Relaxed structures: GaAlP2

One point defect at a time was put into GaAlP2: Al vacancy (site 3 of 3); P vacancy (site 2 of 6); P vacancy (site 3 of 6). The perfect cell has 36 atoms. Its lattice was held, and the atoms relaxed.

GaAlP2 (Cm), relaxed in r2SCAN (VASP):
{"group": "Cm", "cell": {"a": 14.332, "b": 3.852, "c": 9.204, "beta": 105.83}, "sites": [["Al", "2a", 0.1107, 0, 0.2217], ["Al", "2a", 0.2775, 0.5, 0.5558], ["Al", "2a", 0.3889, 0, 0.278], ["Ga", "2a", 0.0557, 0, 0.6115], ["Ga", "2a", 0.2226, 0.5, 0.9443], ["Ga", "2a", 0.4446, 0, 0.8887], ["P", "2a", 0.0135, 0.5, 0.153], ["P", "2a", 0.0694, 0.5, 0.7644], ["P", "2a", 0.1801, 0, 0.4863], ["P", "2a", 0.2358, 0, 0.0975], ["P", "2a", 0.3471, 0.5, 0.8196], ["P", "2a", 0.4023, 0.5, 0.4311]]}

A neutral Al vacancy (site 3 of 3) in GaAlP2 (Cm), 36-atom cell, spin-polarized, relaxed in r2SCAN (VASP):
35
Lattice="-2.5135 0 8.854 -7.1659 -5.7782 -0.002 7.1659 -5.7782 0.002" pbc="T T T"
P 3.124 -7.701 0.854
P -4.048 -5.778 0.869
P 3.124 -3.856 0.854
P -0.204 -9.627 1.363
P -0.203 -5.778 1.351
P -0.204 -1.929 1.363
Al 1.036 -7.681 1.993
Al -6.153 -5.778 1.972
Al 1.036 -3.875 1.993
Al -2.316 -9.611 2.466
Al -2.298 -5.778 2.46
Al -2.316 -1.945 2.466
P -2.489 -7.693 3.828
P 4.743 -5.778 3.793
P -2.489 -3.864 3.828
P 1.384 -7.66 4.32
P -5.818 -5.778 4.316
P 1.384 -3.897 4.32
Al -4.593 -7.744 4.929
Al -4.593 -3.812 4.929
Ga -0.697 -7.703 5.39
Ga -7.915 -5.778 5.439
Ga -0.697 -3.854 5.39
P -0.931 -9.619 6.776
P -0.924 -5.778 6.766
P -0.931 -1.937 6.776
P 2.91 -5.778 7.188
P -4.255 -7.701 7.265
P -4.255 -3.855 7.265
Ga -3.05 -9.649 7.846
Ga -3.05 -1.907 7.846
Ga -3.019 -5.778 7.865
Ga 0.858 -5.778 8.332
Ga -6.354 -7.703 8.363
Ga -6.354 -3.854 8.363

A neutral Al vacancy (site 3 of 3) in GaAlP2 (Cm), 36-atom cell, spin-polarized, relaxed in PBEsol (VASP):
35
Lattice="-2.5068 0 8.8416 -7.1528 -5.771 -0.0037 7.1528 -5.771 0.0037" pbc="T T T"
P 3.132 -7.688 0.85
P 3.132 -3.854 0.85
P -4.034 -5.771 0.856
P -0.195 -5.771 1.341
P -0.211 -9.619 1.361
P -0.211 -1.923 1.361
Al 1.041 -7.674 1.996
Al -6.138 -5.771 1.962
Al 1.041 -3.868 1.996
Al -2.315 -9.664 2.503
Al -2.288 -5.771 2.453
Al -2.315 -1.878 2.503
P -2.472 -7.692 3.818
P -2.472 -3.85 3.818
P 4.532 -5.771 3.907
P 1.422 -7.584 4.333
P -5.819 -5.771 4.308
P 1.422 -3.958 4.333
Al -4.585 -7.743 4.914
Al -4.585 -3.799 4.914
Ga -0.683 -7.692 5.377
Ga -7.947 -5.771 5.378
Ga -0.683 -3.85 5.377
P -0.916 -9.612 6.756
P -0.915 -5.771 6.752
P -0.916 -1.93 6.756
P 2.909 -5.771 7.119
P -4.237 -7.694 7.252
P -4.237 -3.848 7.252
Ga -3.035 -9.642 7.829
Ga -3.005 -5.771 7.849
Ga -3.035 -1.9 7.829
Ga -6.331 -7.694 8.348
Ga 0.869 -5.771 8.312
Ga -6.331 -3.848 8.348

A neutral P vacancy (site 2 of 6) in GaAlP2 (Cm), 36-atom cell, relaxed in r2SCAN (VASP):
35
Lattice="-2.5135 0 8.854 -7.1659 -5.7782 -0.002 7.1659 -5.7782 0.002" pbc="T T T"
P 3.12 -7.73 0.867
P -4.031 -5.778 0.856
P 3.12 -3.826 0.867
P -0.153 -5.778 1.242
P -0.198 -9.627 1.361
P -0.198 -1.929 1.361
Al 1.006 -7.691 1.984
Al -6.142 -5.778 1.957
Al 1.006 -3.866 1.984
Al -2.258 -5.778 2.41
Al -2.285 -9.626 2.48
Al -2.285 -1.931 2.48
P -2.495 -7.677 3.818
P 4.662 -5.778 3.828
P -2.495 -3.88 3.818
P 1.293 -7.679 4.343
P -5.824 -5.778 4.299
P 1.293 -3.877 4.343
Al -4.617 -7.721 4.903
Al 2.556 -5.778 4.917
Al -4.617 -3.835 4.903
Ga -7.912 -5.778 5.407
Ga -0.825 -7.606 5.53
Ga -0.825 -3.95 5.53
P -0.928 -9.626 6.78
P -0.928 -1.931 6.78
P -4.2 -7.677 7.224
P -4.2 -3.879 7.224
P 2.908 -5.778 7.257
Ga -2.786 -5.778 7.667
Ga -3.029 -9.622 7.873
Ga -3.029 -1.935 7.873
Ga -6.315 -7.679 8.339
Ga -6.315 -3.877 8.339
Ga 0.877 -5.778 8.446

A neutral P vacancy (site 2 of 6) in GaAlP2 (Cm), 36-atom cell, relaxed in PBEsol (VASP):
35
Lattice="-2.5068 0 8.8416 -7.1528 -5.771 -0.0037 7.1528 -5.771 0.0037" pbc="T T T"
P -4.021 -5.771 0.848
P 3.113 -7.726 0.862
P 3.113 -3.816 0.862
P -0.147 -5.771 1.21
P -0.198 -9.614 1.355
P -0.198 -1.928 1.355
Al 1.001 -7.678 1.986
Al -6.13 -5.771 1.953
Al 1.001 -3.864 1.986
Al -2.244 -5.771 2.396
Al -2.281 -9.614 2.477
Al -2.281 -1.928 2.477
P -2.487 -7.662 3.817
P 4.651 -5.771 3.828
P -2.487 -3.88 3.817
P 1.271 -7.666 4.35
P -5.818 -5.771 4.295
P 1.271 -3.876 4.35
Al -4.613 -7.715 4.897
Al 2.547 -5.771 4.918
Al -4.613 -3.827 4.897
Ga -7.901 -5.771 5.396
Ga -0.838 -7.585 5.542
Ga -0.838 -3.957 5.542
P -0.923 -9.614 6.773
P -0.923 -1.928 6.773
P -4.175 -7.658 7.216
P -4.175 -3.884 7.216
P 2.904 -5.771 7.257
Ga -2.725 -5.771 7.619
Ga -3.023 -9.609 7.863
Ga -3.023 -1.933 7.863
Ga -6.293 -7.667 8.321
Ga -6.293 -3.875 8.321
Ga 0.863 -5.771 8.431

A neutral P vacancy (site 3 of 6) in GaAlP2 (Cm), 36-atom cell, spin-polarized, relaxed in r2SCAN (VASP):
35
Lattice="-2.5135 0 8.854 -7.1659 -5.7782 -0.002 7.1659 -5.7782 0.002" pbc="T T T"
P 3.049 -7.667 0.874
P -3.922 -5.778 0.885
P 3.049 -3.889 0.874
P -0.201 -9.597 1.351
P -0.201 -1.959 1.351
Al 0.905 -7.567 1.967
Al -6.083 -5.778 1.956
Al 0.905 -3.99 1.967
Al -2.323 -9.649 2.444
Al -2.069 -5.778 2.434
Al -2.323 -1.908 2.444
P -2.443 -7.699 3.786
P 4.681 -5.778 3.826
P -2.443 -3.857 3.786
P 1.357 -7.696 4.294
P -5.801 -5.778 4.298
P 1.357 -3.861 4.294
Al -4.562 -7.693 4.899
Al 2.578 -5.778 4.932
Al -4.562 -3.863 4.899
Ga -0.731 -7.709 5.423
Ga -7.898 -5.778 5.41
Ga -0.731 -3.847 5.423
P -0.927 -9.638 6.772
P -0.951 -5.778 6.765
P -0.927 -1.919 6.772
P -4.251 -7.699 7.259
P 2.919 -5.778 7.265
P -4.251 -3.857 7.259
Ga -3.034 -9.623 7.863
Ga -3.034 -1.934 7.863
Ga -3.009 -5.778 8.008
Ga 0.809 -5.778 8.332
Ga -6.358 -7.717 8.368
Ga -6.358 -3.84 8.368

A neutral P vacancy (site 3 of 6) in GaAlP2 (Cm), 36-atom cell, spin-polarized, relaxed in PBEsol (VASP):
35
Lattice="-2.5068 0 8.8416 -7.1528 -5.771 -0.0037 7.1528 -5.771 0.0037" pbc="T T T"
P 3.031 -7.659 0.88
P -3.902 -5.771 0.871
P 3.031 -3.883 0.88
P -0.196 -9.59 1.347
P -0.196 -1.952 1.347
Al -6.06 -5.771 1.946
Al 0.875 -7.542 1.964
Al 0.875 -4 1.964
Al -2.318 -9.635 2.442
Al -1.988 -5.771 2.351
Al -2.318 -1.907 2.442
P -2.412 -7.665 3.76
P 4.676 -5.771 3.828
P -2.412 -3.877 3.76
P 1.349 -7.689 4.293
P -5.791 -5.771 4.291
P 1.349 -3.853 4.293
Al -4.536 -7.677 4.88
Al 2.571 -5.771 4.928
Al -4.536 -3.865 4.88
Ga -0.734 -7.693 5.429
Ga -7.88 -5.771 5.401
Ga -0.734 -3.849 5.429
P -0.928 -9.626 6.761
P -0.97 -5.771 6.791
P -0.928 -1.916 6.761
P -4.242 -7.692 7.255
P 2.91 -5.771 7.263
P -4.242 -3.85 7.255
Ga -3.027 -9.615 7.854
Ga -3.027 -1.927 7.854
Ga -3.038 -5.771 8.037
Ga 0.808 -5.771 8.335
Ga -6.352 -7.716 8.354
Ga -6.352 -3.826 8.354
